Crystal record: PdPt6 (R-3m)

PdPt6 was built from PdAu6 (R-3m) by replacing Au by Pt.

Method
VASP relaxed the cell in r2SCAN, with PBE PAW potentials (Pd, Pt), a 520 eV cutoff, Gaussian smearing of 0.1 eV. A copy was also relaxed with PBEsol (VASP) and the machine-learned potential PET-OMat-S.

Computing times, on virtual CPUs of a shared Intel Xeon server
Method | k-points | One run
r2SCAN (VASP) | 10×10×10 | not given
r2SCAN (GPAW) | 10×10×10 | 25 min on 8 CPUs
PBEsol (VASP) | 10×10×10 | not given
MS-PBEl (VASP) | 10×10×10 | not given
PET-OMat-S | n/a | under 1 s on 1 CPU
One run is the wall time to compute the 7-atom cell from scratch, at fixed geometry with those k-points, plus any analysis of its bands, orbitals and charges, which differs between methods.

A machine-learned potential finds that this structure, once disturbed, distorts and gains at least 83 meV per atom. The density of states is a broadened average over interpolated bands, and can be 20% or more from the value at the Fermi level itself.

Properties
Formation energy (eV/atom): r2SCAN gives 0.073, PBEsol gives 0.092, PET-OMat-S gives 0.063
Volume per atom (Å³): r2SCAN gives 15.44, PBEsol gives 15.09, PET-OMat-S gives 15.71
Density of states at E_F (states/eV per atom): r2SCAN gives 0.89, PBEsol gives 0.94

It has no band gap in r2SCAN, and the states at the Fermi level are mainly Pt d.

Stability
At 0 K, PET-OMat-S finds it unstable against strain. In r2SCAN it is unstable against its elements.

Structure
The crystal is trigonal (R-3m). Its primitive cell in extended XYZ format, in Å:
7
Lattice="4.4367 0 0 -2.2184 -3.8423 0 0 2.5616 -6.3382" pbc="T T T"
Pd 0 0 0
Pt 2.218 -1.281 -3.616
Pt 0 0 -2.722
Pt 2.218 -1.281 -0.912
Pt 0 0 -5.426
Pt 2.218 1.281 -4.543
Pt 0 -2.562 -1.795